Relaxed structures: AgGaSeTe

In AgGaSeTe, one Te atom in 8 was replaced by P or As. All runs used one cell of 32 atoms, in which the atoms and the lattice relaxed.

AgGaSeTe (I212121), relaxed in r2SCAN+D3(BJ)-ATM:
{"group": "I2_12_12_1", "cell": {"a": 6.072, "b": 6.29, "c": 11.439}, "sites": [["Ag", "4c", 0, 0.25, 0.3906], ["Ga", "4c", 0, 0.25, 0.8812], ["Se", "4b", 0.25, 0.4621, 0], ["Te", "4a", 0.2368, 0, 0.75]]}

P substituting for Te in AgGaSeTe (I212121), 1 in 8, relaxed in r2SCAN:
32
Lattice="-6.0496 -6.2192 0.0097 -6.0496 6.2192 -0.0097 6.0496 0.0179 -11.5003" pbc="T T T"
Ag 0.031 4.659 -10.293
Ag 0.018 -1.546 -10.224
Ga 3.025 1.542 -10.153
Ga -2.985 1.59 -10.2
Te -4.441 0.032 -8.674
Te -1.596 -3.096 -8.62
Te 1.608 -0.005 -8.576
Te -1.558 3.123 -8.63
Ga -3.024 -1.515 -7.097
Ga -2.985 4.656 -7.06
Ag -6.032 1.573 -7.026
Ag 0.031 1.587 -6.968
Se -4.559 -2.787 -5.708
Se -7.545 -0.179 -5.706
Se -1.524 -0.182 -5.711
Se -4.502 3.3 -5.689
Ag -3.043 -4.591 -4.478
Ga -0.011 -1.564 -4.37
Ga -5.955 -1.37 -4.237
Ag -3.209 1.369 -4.242
Te -7.476 -3.111 -2.922
P -4.687 0.004 -2.875
Te 1.449 0.004 -2.875
Te -7.476 3.12 -2.828
Ag -3.209 -1.36 -1.508
Ga -5.955 1.379 -1.513
Ga -6.06 -4.646 -1.37
Ag -9.093 -1.619 -1.262
Se -4.502 -3.291 -0.061
Se -7.545 0.188 -0.045
Se -1.524 0.191 -0.039
Se -4.559 2.796 -0.042

P substituting for Te in AgGaSeTe (I212121), 1 in 8, relaxed in PBEsol:
32
Lattice="-5.9578 -6.1058 0.0146 -5.9578 6.1058 -0.0146 5.9578 0.0264 -11.5846" pbc="T T T"
Ag 0.018 4.586 -10.361
Ag 0.02 -1.508 -10.294
Ga -2.941 1.561 -10.274
Ga 2.977 1.529 -10.23
Te -1.533 -3.033 -8.681
Te -4.405 0.032 -8.734
Te -1.506 3.073 -8.696
Te 1.553 0.007 -8.643
Ga -2.981 -1.489 -7.147
Ag -5.937 1.547 -7.083
Ga -2.941 4.584 -7.118
Ag 0.018 1.56 -7.031
Se -4.492 -2.784 -5.745
Se -7.424 -0.129 -5.743
Se -1.51 -0.126 -5.75
Se -4.437 3.208 -5.738
Ag -2.991 -4.508 -4.494
Ga -0.02 -1.529 -4.4
Ga -5.851 -1.341 -4.261
Ag -3.163 1.365 -4.3
Te -7.395 -3.054 -2.948
P -4.558 0.007 -2.896
Te 1.457 0.007 -2.896
Te -7.395 3.067 -2.844
Ag -3.163 -1.352 -1.492
Ga -5.851 1.354 -1.532
Ga -5.978 -4.563 -1.377
Ag -8.948 -1.585 -1.284
Se -4.437 -3.195 -0.054
Se -7.424 0.142 -0.049
Se -1.51 0.139 -0.042
Se -4.492 2.798 -0.047

P substituting for Te in AgGaSeTe (I212121), 1 in 8, relaxed in r2SCAN+D3(BJ)-ATM:
32
Lattice="-6.0215 -6.1975 0.0078 -6.0215 6.1975 -0.0078 6.0215 0.0144 -11.4356" pbc="T T T"
Ag 0.019 -1.546 -10.176
Ag 0.034 4.639 -10.244
Ga 3.011 1.531 -10.091
Ga -2.97 1.584 -10.14
Te -1.585 -3.088 -8.573
Te -4.427 0.032 -8.627
Te -1.543 3.11 -8.581
Te 1.594 -0.011 -8.526
Ga -3.011 -1.51 -7.062
Ag -6.003 1.567 -6.977
Ga -2.97 4.635 -7.021
Ag 0.034 1.58 -6.917
Se -4.538 -2.777 -5.676
Se -7.511 -0.18 -5.674
Se -1.516 -0.181 -5.68
Se -4.48 3.284 -5.653
Ag -3.028 -4.575 -4.464
Ga -0.011 -1.56 -4.343
Ga -5.93 -1.368 -4.21
Ag -3.195 1.361 -4.227
Te -7.448 -3.103 -2.911
P -4.663 0.004 -2.859
Te 1.448 0.004 -2.859
Te -7.448 3.11 -2.807
Ag -3.195 -1.354 -1.491
Ga -5.93 1.375 -1.508
Ga -6.032 -4.63 -1.367
Ag -9.049 -1.615 -1.246
Se -4.48 -3.277 -0.065
Se -7.511 0.187 -0.044
Se -1.516 0.188 -0.038
Se -4.538 2.784 -0.042

As substituting for Te in AgGaSeTe (I212121), 1 in 8, relaxed in r2SCAN:
32
Lattice="-6.0358 -6.2391 0.0039 -6.0358 6.2391 -0.0039 6.0358 0.0071 -11.5828" pbc="T T T"
Ag -0.003 -1.553 -10.309
Ag 0.011 4.689 -10.337
Ga -2.993 1.585 -10.247
Ga 3.008 1.555 -10.21
Te -1.591 -3.114 -8.685
Te -4.441 0.028 -8.716
Te 1.595 -0.017 -8.659
Te -1.563 3.125 -8.689
Ga -3.027 -1.544 -7.164
Ag -6.039 1.564 -7.066
Ga -2.993 4.665 -7.131
Ag 0.011 1.561 -7.041
Se -4.556 -2.832 -5.781
Se -7.546 -0.204 -5.758
Se -1.523 -0.214 -5.769
Se -4.509 3.318 -5.751
Ag -3.047 -4.631 -4.531
Ga -0.011 -1.571 -4.404
Ag -3.102 1.462 -4.366
Ga -5.944 -1.407 -4.323
Te -7.455 -3.093 -2.912
As -4.594 0.002 -2.896
Te 1.434 0.002 -2.896
Te -7.455 3.097 -2.88
Ga -5.944 1.41 -1.468
Ga -6.047 -4.665 -1.384
Ag -3.102 -1.458 -1.426
Ag -9.083 -1.605 -1.256
Se -4.509 -3.314 -0.041
Se -7.546 0.208 -0.033
Se -1.523 0.217 -0.023
Se -4.556 2.836 -0.011

As substituting for Te in AgGaSeTe (I212121), 1 in 8, relaxed in PBEsol:
32
Lattice="-5.9613 -6.1222 0.0071 -5.9613 6.1222 -0.0071 5.9613 0.0129 -11.6423" pbc="T T T"
Ag -0.005 -1.516 -10.354
Ag 0.004 4.607 -10.379
Ga 2.971 1.535 -10.268
Ga -2.961 1.556 -10.3
Te -4.417 0.028 -8.755
Te -1.539 -3.051 -8.728
Te 1.545 -0.008 -8.708
Te -1.519 3.071 -8.735
Ga -2.991 -1.516 -7.196
Ga -2.961 4.585 -7.171
Ag -5.966 1.535 -7.109
Ag 0.004 1.535 -7.091
Se -4.502 -2.828 -5.806
Se -7.451 -0.156 -5.785
Se -1.507 -0.158 -5.796
Se -4.46 3.217 -5.785
Ag -3.003 -4.541 -4.538
Ga -0.016 -1.535 -4.423
Ag -3.065 1.452 -4.404
Ga -5.861 -1.376 -4.339
Te -7.392 -3.035 -2.933
As -4.485 0.003 -2.911
Te 1.45 0.003 -2.911
Te -7.392 3.041 -2.888
Ga -5.861 1.383 -1.482
Ga -5.977 -4.58 -1.391
Ag -3.065 -1.446 -1.418
Ag -8.964 -1.574 -1.276
Se -4.46 -3.211 -0.036
Se -7.451 0.162 -0.036
Se -1.507 0.164 -0.025
Se -4.502 2.834 -0.015

As substituting for Te in AgGaSeTe (I212121), 1 in 8, relaxed in r2SCAN+D3(BJ)-ATM:
32
Lattice="-6.0034 -6.2174 0.0034 -6.0034 6.2174 -0.0034 6.0034 0.0061 -11.5246" pbc="T T T"
Ag -0.004 -1.548 -10.267
Ag 0.012 4.674 -10.295
Ga 2.992 1.548 -10.154
Ga -2.976 1.581 -10.193
Te -4.422 0.029 -8.673
Te -1.578 -3.104 -8.642
Te 1.581 -0.02 -8.614
Te -1.546 3.113 -8.645
Ga -3.012 -1.539 -7.133
Ga -2.976 4.645 -7.097
Ag -6.007 1.557 -7.02
Ag 0.012 1.552 -6.995
Se -4.534 -2.822 -5.753
Se -7.507 -0.204 -5.727
Se -1.515 -0.213 -5.739
Se -4.484 3.304 -5.721
Ag -3.032 -4.613 -4.52
Ga -0.011 -1.566 -4.378
Ag -3.085 1.457 -4.353
Ga -5.911 -1.402 -4.296
Te -7.42 -3.081 -2.899
As -4.563 0.002 -2.881
Te 1.433 0.002 -2.881
Te -7.42 3.084 -2.863
Ga -5.911 1.405 -1.466
Ga -6.014 -4.648 -1.381
Ag -3.085 -1.454 -1.41
Ag -9.036 -1.601 -1.239
Se -4.484 -3.301 -0.042
Se -7.507 0.207 -0.035
Se -1.515 0.216 -0.023
Se -4.534 2.825 -0.01
